Orthorhombic V2WMoTe8 from first principles

The starting structure is that of MoTe2 (P6_3/mmc), with 1/2 of the Mo replaced by V and 1/4 of the Mo replaced by W in one ordered arrangement.

The geometry is from rev-vdW-DF2 (VASP, 500 eV cutoff) under symmetry constraints.

Computing times, on virtual CPUs of a shared server
Method | k-points | One run
rev-vdW-DF2 (VASP) | 9×3×6 | 3.4 min on 12 CPUs
TPSS (VASP) | 9×3×6 | 8.6 min on 6 CPUs
One run is the wall time to compute the 12-atom cell from scratch, at fixed geometry with those k-points, plus any analysis of its bands, orbitals and charges, which differs between methods.

The density of states is a broadened average over interpolated bands, and can be 20% or more from the value at the Fermi level itself. The orbitals' densities at the program's own Fermi level add up to more than the rev-vdW-DF2 density of states. Two such values in three are over 10% too low, and some by half. The k-mesh alone can make changes of about 3% in the density of states, so its trend here is hardly resolved.

Property | rev-vdW-DF2
Formation energy (eV/atom) | −0.206
Volume per atom (Å³) | 24.89
Density of states within 0.4 eV of E_F (states/eV per atom) | 0.54

It has no band gap in rev-vdW-DF2, and the states at the Fermi level are mainly V d and Te p.

The crystal is orthorhombic (Pmm2). Its primitive cell in extended XYZ format, in Å:
12
Lattice="0 3.5611 0 0 0 13.5797 6.1758 0 0" pbc="T T T"
V 2.138 1.781 0
V 4.03 1.781 6.79
Mo 5.122 0 0
Te 1.078 0 1.724
Te 2.055 1.781 8.602
Te 2.055 1.781 4.978
Te 1.078 0 11.855
Te 4.121 1.781 1.802
Te 5.097 0 8.514
Te 5.097 0 5.066
Te 4.121 1.781 11.777
W 1.061 0 6.79